Crystal record: Zr2GeSi3N8 (C2/m)

Zr2GeSi3N8 was built from Hf3Si3N8 (R-3m; itself made from Si3N4 by substitution) by replacing Hf by Ge, then replacing 66.7% of the Ge by Zr in an ordered pattern.

PBE: plane-wave DFT (GPAW), gave the structure
MACE-MPA-0: machine-learned potential, relaxed for itself
rSCAN: meta-GGA DFT (VASP), at the PBE geometry

Computing times, on virtual CPUs of a shared server
Method | k-points | One run
PBE (GPAW) | 7×7×7 | 7.4 min on 8 CPUs
rSCAN (VASP) | 7×7×7 | not given
MACE-MPA-0 | n/a | under 1 s on 1 CPU
One run is the wall time to compute the 14-atom cell from scratch, at fixed geometry with those k-points, plus any analysis of its bands, orbitals and charges, which differs between methods.

A machine-learned potential finds that this structure, once disturbed, distorts and gains at least 145 meV per atom.

Property | Method and value
Band gap (eV) | PBE gives 0.33, rSCAN gives 0.76
Formation energy (eV/atom) | PBE gives −0.629, MACE-MPA-0 gives −0.692
Volume per atom (Å³) | PBE gives 10.64, MACE-MPA-0 gives 10.69
Bulk modulus (GPa) | MACE-MPA-0 gives 223
Harmonic-mean electron mass (m_e) | PBE gives 0.373

In PBE the gap is indirect; the valence edge is mainly N p; the conduction edge is mainly Zr d. Local-orbital LDA in the program SIESTA disagrees on the formation energy, giving −1.275 eV/atom.

At 0 K, MACE-MPA-0 finds it unstable, with imaginary vibration at the zone centre (down to 60i cm⁻¹).

{"space_group": "C2/m (No. 12)", "abc_angstrom": [10.228, 5.966, 5.942], "angles": [90, 124.79, 90], "sites": [["N", "4i", 0.2422, 0, 0.2332], ["N", "8j", 0.491, 0.2654, 0.2315], ["N", "4i", 0.7508, 0, 0.2454], ["Si", "2a", 0, 0, 0], ["Si", "4i", 0.3668, 0, 0.1142], ["Zr", "4f", 0.25, 0.25, 0.5], ["Ge", "2c", 0, 0, 0.5]]}